Relaxed structures: In5As2Sb3

One point defect at a time was put into In5As2Sb3: Sb-on-In antisite (site 3 of 3); Sb vacancy (site 1 of 2); O interstitial. The perfect cell has 30 atoms. Its lattice was held, and the atoms relaxed.

In5As2Sb3 (C2/m), relaxed in PBEsol:
{"group": "C2/m", "cell": {"a": 7.091, "b": 4.094, "c": 17.708, "beta": 97.67}, "sites": [["As", "4i", 0.1007, 0.5, 0.8024], ["In", "2d", 0, 0.5, 0.5], ["In", "4i", 0.0955, 0, 0.286], ["In", "4i", 0.2024, 0.5, 0.108], ["Sb", "2a", 0, 0, 0], ["Sb", "4i", 0.2014, 0, 0.6038]]}

A neutral Sb-on-In antisite (site 3 of 3) in In5As2Sb3 (C2/m), 30-atom cell, relaxed in PBEsol:
30
Lattice="-6.1413 -3.5457 0 -6.1413 3.5457 0 2.0471 -1.1819 -17.5498" pbc="T T T"
Sb -4.097 -4.702 -17.545
Sb -6.164 -1.192 -17.545
Sb -2.032 -1.191 -17.542
Sb -4.094 0 -15.744
In -8.187 0 -15.65
In 0 -0.001 -15.65
As -8.182 -2.363 -14.069
As -4.092 -2.37 -14.069
As -6.151 1.187 -14.066
In -6.118 -1.17 -12.513
In -2.066 -1.171 -12.513
In -4.093 2.338 -12.513
Sb -6.139 -3.544 -10.607
Sb -8.188 -0.002 -10.607
Sb -4.09 -0.002 -10.575
In -8.182 -2.359 -8.767
In -4.095 -2.372 -8.767
In -6.145 1.184 -8.775
Sb -6.14 -1.182 -6.951
Sb -2.047 -1.182 -6.954
Sb -4.094 2.363 -6.951
In -6.143 -3.525 -5.026
In -8.207 -0.008 -5.026
In -4.079 -0.009 -5.015
As -6.142 1.182 -3.509
As -8.188 -2.363 -3.443
As -4.095 -2.364 -3.443
In -2.006 -1.206 -1.909
In -6.141 -1.134 -1.914
In -4.135 2.34 -1.914

A neutral Sb-on-In antisite (site 3 of 3) in In5As2Sb3 (C2/m), 30-atom cell, relaxed in r2SCAN:
30
Lattice="-6.2018 -3.5806 0 -6.2018 3.5806 0 2.0673 -1.1935 -17.6159" pbc="T T T"
Sb -4.139 -4.762 -17.6
Sb -6.215 -1.196 -17.6
Sb -2.065 -1.195 -17.6
Sb -4.133 -0.001 -15.834
In -8.268 0.002 -15.714
In -0.001 -0.001 -15.714
As -8.26 -2.381 -14.115
As -4.135 -2.398 -14.115
As -6.223 1.206 -14.108
In -6.184 -1.182 -12.567
In -2.086 -1.183 -12.567
In -4.136 2.365 -12.567
Sb -8.269 0 -10.637
Sb -4.134 -0.001 -10.624
Sb 0 0 -10.637
In -8.267 -2.385 -8.8
In -4.135 -2.39 -8.8
In -6.202 1.194 -8.803
Sb -10.334 -1.193 -6.98
Sb -6.201 -1.196 -6.98
Sb -2.066 -1.194 -6.982
In -6.201 -3.565 -5.046
In -8.282 -0.008 -5.046
In -4.12 -0.008 -5.038
As -4.131 -2.389 -3.455
As -6.197 1.191 -3.516
As -2.063 1.191 -3.455
In -2.02 -1.221 -1.917
In -6.201 -1.146 -1.921
In -4.175 2.363 -1.921

A neutral Sb vacancy (site 1 of 2) in In5As2Sb3 (C2/m), 30-atom cell, relaxed in PBEsol:
29
Lattice="-6.1413 -3.5457 0 -6.1413 3.5457 0 2.0471 -1.1819 -17.5498" pbc="T T T"
In -8.191 -0.013 -15.662
In -4.084 0.009 -15.662
In -0.005 0.003 -15.659
As -4.088 -2.36 -14.084
As -6.141 1.175 -14.084
As -2.044 1.18 -14.077
In -4.094 2.364 -12.57
In -6.137 -1.181 -12.534
In -2.046 -1.187 -12.534
Sb -8.234 -0.023 -10.565
Sb 0.04 -0.023 -10.596
Sb -4.098 0.051 -10.565
In -4.101 -2.294 -8.821
In -1.978 1.142 -8.827
In -6.205 1.153 -8.821
Sb -6.142 -1.188 -6.936
Sb -2.043 -1.178 -6.936
In -4.092 -0.087 -4.964
In -8.112 0.042 -4.964
In -0.081 0.047 -4.965
As -4.096 -2.445 -3.508
As -6.071 1.224 -3.508
As -2.121 1.224 -3.5
In -6.141 -1.18 -1.896
In -2.048 -1.183 -1.896
In -4.094 2.363 -1.826
Sb -8.175 0.009 -0.004
Sb -4.096 -0.017 -0.004
Sb -0.014 0.008 -0.015

A neutral Sb vacancy (site 1 of 2) in In5As2Sb3 (C2/m), 30-atom cell, relaxed in r2SCAN:
29
Lattice="-6.2018 -3.5806 0 -6.2018 3.5806 0 2.0673 -1.1935 -17.6159" pbc="T T T"
In -8.269 -0.006 -15.731
In -4.13 0.003 -15.731
In 0.001 0 -15.728
As -4.127 -2.379 -14.133
As -6.206 1.183 -14.133
As -2.06 1.189 -14.136
In -6.198 -1.195 -12.583
In -2.064 -1.196 -12.583
In -4.132 2.385 -12.642
Sb -8.346 -0.033 -10.593
Sb 0.053 -0.031 -10.634
Sb -4.144 0.083 -10.593
In -4.144 -2.269 -8.89
In -6.309 1.143 -8.89
In -1.963 1.134 -8.891
Sb -6.204 -1.197 -6.967
Sb -2.066 -1.19 -6.967
In -4.131 -0.108 -4.959
In -8.174 0.051 -4.959
In -0.095 0.055 -4.964
As -4.133 -2.477 -3.528
As -6.123 1.237 -3.528
As -2.14 1.235 -3.519
In -6.201 -1.192 -1.864
In -2.068 -1.195 -1.864
In -4.132 2.386 -1.822
Sb -8.262 0.001 -0.006
Sb -4.132 -0.007 -0.006
Sb 0 0 -0.004

A neutral O interstitial in In5As2Sb3 (C2/m), 30-atom cell, relaxed in PBEsol:
31
Lattice="-6.1413 -3.5457 0 -6.1413 3.5457 0 2.0471 -1.1819 -17.5498" pbc="T T T"
In -6.141 -3.47 -15.745
In -8.196 0.081 -15.689
In -4.093 0.076 -15.745
As -8.186 -2.306 -14.216
As -4.123 -2.271 -14.212
As -6.124 1.265 -14.216
In -2.047 -1.289 -12.621
In -10.076 -1.014 -12.621
In -6.296 -1.016 -12.617
O -8.187 0.076 -11.774
Sb -6.137 -3.471 -10.856
Sb -4.091 0.073 -10.856
Sb -8.187 0.075 -9.737
In -4.398 -2.112 -8.8
In -2.044 0.903 -8.805
In -5.832 1.433 -8.805
Sb -2.036 -1.255 -6.921
Sb -10.1 -1.041 -6.921
Sb -6.266 -1.033 -6.912
In -6.139 -3.464 -5.089
In -4.098 0.071 -5.089
In -8.196 0.081 -4.841
As -8.194 -2.333 -3.487
As -4.139 -2.262 -3.475
As -6.104 1.285 -3.487
In -10.219 -1.112 -1.917
In -6.173 -1.088 -1.917
In -2.033 -1.117 -1.917
Sb -6.133 -3.465 -0.055
Sb -8.205 0.086 -0.064
Sb -4.094 0.067 -0.055

A neutral O interstitial in In5As2Sb3 (C2/m), 30-atom cell, relaxed in r2SCAN:
31
Lattice="-6.2018 -3.5806 0 -6.2018 3.5806 0 2.0673 -1.1935 -17.6159" pbc="T T T"
In -6.199 -3.503 -15.806
In -8.27 0.077 -15.773
In -4.134 0.074 -15.806
As -8.264 -2.312 -14.267
As -4.136 -2.309 -14.264
As -6.198 1.267 -14.267
In -2.065 -1.298 -12.671
In -10.178 -1.028 -12.671
In -6.355 -1.028 -12.669
O -8.268 0.076 -11.816
Sb -6.197 -3.506 -10.876
Sb -4.131 0.074 -10.876
Sb -8.269 0.077 -9.803
In -4.402 -2.156 -8.824
In -2.068 0.959 -8.833
In -5.933 1.427 -8.833
Sb -2.061 -1.2 -6.947
Sb -10.261 -1.08 -6.947
Sb -6.273 -1.075 -6.935
In -6.203 -3.5 -5.078
In -4.138 0.076 -5.078
In -8.275 0.08 -4.922
As -8.275 -2.333 -3.503
As -4.16 -2.295 -3.499
As -6.185 1.287 -3.503
In -10.331 -1.123 -1.918
In -6.219 -1.107 -1.916
In -2.059 -1.118 -1.918
Sb -6.204 -3.505 -0.055
Sb -8.278 0.082 -0.073
Sb -4.135 0.079 -0.055
